Monoclinic Ni4Au2Si7 from first principles

The starting structure is Materials Project mp-1103787.

VASP relaxed the atoms and the lattice in PBE, with PBE PAW potentials (Si, Ni_pv, Au), a 520 eV cutoff, Gaussian smearing of 0.1 eV and 7×7×4 k-points along the computed cell's own vectors. The spins are collinear and spin–orbit coupling is left out, so no moment has an orbital part. An atom's moment is the part within a sphere round it, so the atoms' moments needn't add up to the cell's.

Computing times, on virtual CPUs of a shared server
Method | k-points | Work | Runs | Total CPU time
PBE (VASP) | 7×7×4 | 1 cell of 13 atoms, relaxed | 7 | 10 h
A total includes any relaxation, mostly from another method's geometry, and further runs for band edges, spin states, other properties or references, whose cells and meshes can differ.

The PBE formation energy is against the pure elements, each relaxed by the same method, and has no fitted corrections. In a test on known compounds, such values lay typically 0.05 eV per atom from measured enthalpies, and over 0.18 in one case of ten. It doesn't show whether the crystal is stable against other compounds.

The crystal is monoclinic, C2/m (No. 12), with a = 12.882 Å, b = 3.782 Å, c = 8.011 Å, β = 110.0°. These and the sites are of the conventional cell, and the computed one has 13 atoms.

Element | Site | Position | Spin moment in PBE (μB)
Si | 4i | 0.1652, 0, 0.4229 | 0.00
Si | 4i | 0.5044, 0, 0.3353 | 0.00
Si | 4i | 0.1548, 0, 0.7601 | 0.00
Si | 2b | 0, 1/2, 0 | 0.00
Ni | 4i | 0.3446, 0, 0.4128 | 0.00
Ni | 4i | 0.0052, 0, 0.1680 | 0.00
Au | 4i | 0.1936, 0, 0.0942 | 0.00

Net spin moment of the 13-atom cell: PBE gives 0.00 μB
Formation energy: PBE gives −0.338 eV/atom
Volume: PBE gives 14.11 Å³ per atom

In PBE the state given has no atom with a moment of 0.1 μB or more, and no gap or one of under 0.1 eV. Its spins started with sizes of 1.5 μB on Ni. The crystal was first relaxed from a start with parallel spins, and two other patterns of signs were then tried at that geometry. Both ended with much the same moments as the first. An order that wasn't tried may lie lower. The relaxation kept the symmetry of the atoms and their starting spins. Any distortions of under 0.02 Å were then averaged out.